Relaxed structures: WMo

The crystal structure of WMo was changed from Cmmm to CsCl type or CuPt type. The composition was held, and the atoms and the lattice relaxed within each structure's symmetry.

WMo (Cmmm), relaxed in SCAN (GPAW):
{"group": "Cmmm", "cell": {"a": 3.148, "b": 4.462, "c": 4.435}, "sites": [["Mo", "2a", 0, 0, 0], ["W", "2c", 0, 0.5, 0.5]]}

WMo (R-3m), unstable to distortion according to a learned potential, relaxed in SCAN (GPAW):
{"group": "R-3m", "cell": {"a": 2.989, "c": 12.384}, "sites": [["Mo", "3a", 0, 0, 0], ["W", "3b", 0, 0, 0.5]]}
